Relaxed structures: Y4PdGa12

One point defect at a time was put into Y4PdGa12: Y vacancy; Ga-on-Y antisite; N interstitial. The perfect cell has 34 atoms. Its lattice was held, and the atoms relaxed.

Y4PdGa12 (Im-3m), relaxed in r2SCAN:
{"group": "Im-3m", "cell": {"a": 8.581}, "sites": [["Ga", "12d", 0, 0.25, 0.5], ["Ga", "12e", 0, 0, 0.2974], ["Pd", "2a", 0, 0, 0], ["Y", "8c", 0.25, 0.25, 0.25]]}

Y4PdGa12 (Im-3m), relaxed in PBEsol:
{"group": "Im-3m", "cell": {"a": 8.512}, "sites": [["Ga", "12d", 0, 0.25, 0.5], ["Ga", "12e", 0, 0, 0.2968], ["Pd", "2a", 0, 0, 0], ["Y", "8c", 0.25, 0.25, 0.25]]}

Y4PdGa12 (Im-3m), relaxed in r2SCAN+D3(BJ)-ATM:
{"group": "Im-3m", "cell": {"a": 8.544}, "sites": [["Ga", "12d", 0, 0.25, 0.5], ["Ga", "12e", 0, 0, 0.2975], ["Pd", "2a", 0, 0, 0], ["Y", "8c", 0.25, 0.25, 0.25]]}

A neutral Y vacancy in Y4PdGa12 (Im-3m), 34-atom cell, relaxed in r2SCAN:
{"group": "R-3m", "cell": {"a": 12.135, "c": 14.862}, "sites": [["Ga", "18f", 0, 0.2371, 0], ["Ga", "18g", 0, 0.2519, 0.5], ["Ga", "18h", 0.0926, 0.1852, 0.1475], ["Ga", "18h", 0.1012, 0.2024, 0.6497], ["Pd", "6c", 0, 0, 0.2567], ["Y", "3b", 0, 0, 0.5], ["Y", "9d", 0, 0.5, 0.5], ["Y", "9e", 0, 0.5, 0]]}

A neutral Y vacancy in Y4PdGa12 (Im-3m), 34-atom cell, relaxed in PBEsol:
{"group": "R-3m", "cell": {"a": 12.038, "c": 14.743}, "sites": [["Ga", "18f", 0, 0.2383, 0], ["Ga", "18g", 0, 0.2523, 0.5], ["Ga", "18h", 0.0926, 0.1852, 0.1481], ["Ga", "18h", 0.1012, 0.2024, 0.6498], ["Pd", "6c", 0, 0, 0.2574], ["Y", "3b", 0, 0, 0.5], ["Y", "9d", 0, 0.5, 0.5], ["Y", "9e", 0, 0.5, 0]]}

A neutral Y vacancy in Y4PdGa12 (Im-3m), 34-atom cell, relaxed in r2SCAN+D3(BJ)-ATM:
{"group": "R-3m", "cell": {"a": 12.083, "c": 14.798}, "sites": [["Ga", "18f", 0, 0.237, 0], ["Ga", "18g", 0, 0.252, 0.5], ["Ga", "18h", 0.0926, 0.1852, 0.1475], ["Ga", "18h", 0.1014, 0.2027, 0.6496], ["Pd", "6c", 0, 0, 0.257], ["Y", "3b", 0, 0, 0.5], ["Y", "9d", 0, 0.5, 0.5], ["Y", "9e", 0, 0.5, 0]]}

A neutral Ga-on-Y antisite in Y4PdGa12 (Im-3m), 34-atom cell, relaxed in r2SCAN:
{"group": "R-3m", "cell": {"a": 12.135, "c": 14.862}, "sites": [["Ga", "3a", 0, 0, 0], ["Ga", "18f", 0, 0.2456, 0], ["Ga", "18g", 0, 0.2516, 0.5], ["Ga", "18h", 0.094, 0.188, 0.1477], ["Ga", "18h", 0.1007, 0.2014, 0.6499], ["Pd", "6c", 0, 0, 0.2559], ["Y", "3b", 0, 0, 0.5], ["Y", "9d", 0, 0.5, 0.5], ["Y", "9e", 0, 0.5, 0]]}

A neutral Ga-on-Y antisite in Y4PdGa12 (Im-3m), 34-atom cell, relaxed in PBEsol:
{"group": "R-3m", "cell": {"a": 12.038, "c": 14.743}, "sites": [["Ga", "3a", 0, 0, 0], ["Ga", "18f", 0, 0.2462, 0], ["Ga", "18g", 0, 0.2517, 0.5], ["Ga", "18h", 0.0941, 0.1881, 0.1484], ["Ga", "18h", 0.1005, 0.201, 0.65], ["Pd", "6c", 0, 0, 0.2562], ["Y", "3b", 0, 0, 0.5], ["Y", "9d", 0, 0.5, 0.5], ["Y", "9e", 0, 0.5, 0]]}

A neutral Ga-on-Y antisite in Y4PdGa12 (Im-3m), 34-atom cell, relaxed in r2SCAN+D3(BJ)-ATM:
{"group": "R-3m", "cell": {"a": 12.083, "c": 14.798}, "sites": [["Ga", "3a", 0, 0, 0], ["Ga", "18f", 0, 0.2455, 0], ["Ga", "18g", 0, 0.2517, 0.5], ["Ga", "18h", 0.094, 0.188, 0.1477], ["Ga", "18h", 0.1008, 0.2016, 0.6498], ["Pd", "6c", 0, 0, 0.2561], ["Y", "3b", 0, 0, 0.5], ["Y", "9d", 0, 0.5, 0.5], ["Y", "9e", 0, 0.5, 0]]}

A neutral N interstitial in Y4PdGa12 (Im-3m), 34-atom cell, relaxed in r2SCAN:
{"group": "Amm2", "cell": {"a": 8.581, "b": 12.135, "c": 12.135}, "sites": [["Ga", "4c", 0.2067, 0, 0.4938], ["Ga", "4c", 0.2954, 0, 0.9975], ["Ga", "4d", 0, 0.1184, 0.6108], ["Ga", "4d", 0, 0.1232, 0.376], ["Ga", "4d", 0, 0.1309, 0.8594], ["Ga", "4d", 0, 0.1554, 0.1593], ["Ga", "4e", 0.5, 0.1233, 0.1241], ["Ga", "4e", 0.5, 0.1264, 0.8755], ["Ga", "4e", 0.5, 0.1503, 0.353], ["Ga", "4e", 0.5, 0.1576, 0.6454], ["Ga", "8f", 0.247, 0.2477, 0.7527], ["N", "2a", 0, 0, 0.745], ["Pd", "2a", 0, 0, 0.0244], ["Pd", "2b", 0.5, 0, 0.5021], ["Y", "4c", 0.2497, 0, 0.2489], ["Y", "4c", 0.2674, 0, 0.7384], ["Y", "8f", 0.2451, 0.2464, 0.0015]]}

A neutral N interstitial in Y4PdGa12 (Im-3m), 34-atom cell, relaxed in PBEsol:
{"group": "Amm2", "cell": {"a": 8.512, "b": 12.038, "c": 12.038}, "sites": [["Ga", "4c", 0.2067, 0, 0.4937], ["Ga", "4c", 0.2947, 0, 0.997], ["Ga", "4d", 0, 0.1202, 0.6122], ["Ga", "4d", 0, 0.124, 0.3759], ["Ga", "4d", 0, 0.1325, 0.8598], ["Ga", "4d", 0, 0.1551, 0.1586], ["Ga", "4e", 0.5, 0.1228, 0.124], ["Ga", "4e", 0.5, 0.1265, 0.8755], ["Ga", "4e", 0.5, 0.1491, 0.3534], ["Ga", "4e", 0.5, 0.1574, 0.6452], ["Ga", "8f", 0.2474, 0.2477, 0.7526], ["N", "2a", 0, 0, 0.744], ["Pd", "2a", 0, 0, 0.0238], ["Pd", "2b", 0.5, 0, 0.5032], ["Y", "4c", 0.2492, 0, 0.2486], ["Y", "4c", 0.2673, 0, 0.7385], ["Y", "8f", 0.2456, 0.2467, 0.0016]]}

A neutral N interstitial in Y4PdGa12 (Im-3m), 34-atom cell, relaxed in r2SCAN+D3(BJ)-ATM:
{"group": "Amm2", "cell": {"a": 8.544, "b": 12.083, "c": 12.083}, "sites": [["Ga", "4c", 0.2064, 0, 0.4938], ["Ga", "4c", 0.2954, 0, 0.9973], ["Ga", "4d", 0, 0.1186, 0.6111], ["Ga", "4d", 0, 0.1234, 0.3759], ["Ga", "4d", 0, 0.1314, 0.8593], ["Ga", "4d", 0, 0.1556, 0.1592], ["Ga", "4e", 0.5, 0.1231, 0.124], ["Ga", "4e", 0.5, 0.1265, 0.8756], ["Ga", "4e", 0.5, 0.1502, 0.3529], ["Ga", "4e", 0.5, 0.1578, 0.6456], ["Ga", "8f", 0.247, 0.2477, 0.7528], ["N", "2a", 0, 0, 0.7449], ["Pd", "2a", 0, 0, 0.0242], ["Pd", "2b", 0.5, 0, 0.5023], ["Y", "4c", 0.2496, 0, 0.2488], ["Y", "4c", 0.2679, 0, 0.7385], ["Y", "8f", 0.2452, 0.2466, 0.0015]]}
